Relaxed structures: GaAlO3

A uniaxial stress strained GaAlO3 along [0001]. Positive strain is tensile. The atoms and the rest of the lattice relaxed, so that the only stress is the imposed one.

GaAlO3 (R32), +1.2% uniaxial strain along [0001], relaxed in PBE (VASP):
{"group": "R32", "cell": {"a": 4.929, "c": 13.529}, "sites": [["Al", "6c", 0, 0, 0.3971], ["Ga", "6c", 0, 0, 0.1043], ["O", "9d", 0, 0.682, 0], ["O", "9e", 0, 0.2932, 0.5]]}

GaAlO3 (R32), +2.4% uniaxial strain along [0001], relaxed in PBE (VASP):
{"group": "R32", "cell": {"a": 4.918, "c": 13.689}, "sites": [["Al", "6c", 0, 0, 0.3975], ["Ga", "6c", 0, 0, 0.1038], ["O", "9d", 0, 0.6818, 0], ["O", "9e", 0, 0.2935, 0.5]]}

GaAlO3 (R32), +3.6% uniaxial strain along [0001], relaxed in PBE (VASP):
{"group": "R32", "cell": {"a": 4.908, "c": 13.85}, "sites": [["Al", "6c", 0, 0, 0.3978], ["Ga", "6c", 0, 0, 0.1033], ["O", "9d", 0, 0.6816, 0], ["O", "9e", 0, 0.2938, 0.5]]}

GaAlO3 (R32), +3.6% uniaxial strain along [0001], other dimensions held, relaxed in PBE (VASP):
{"group": "R32", "cell": {"a": 4.941, "c": 13.85}, "sites": [["Al", "6c", 0, 0, 0.3976], ["Ga", "6c", 0, 0, 0.1036], ["O", "9d", 0, 0.6818, 0], ["O", "9e", 0, 0.2935, 0.5]]}
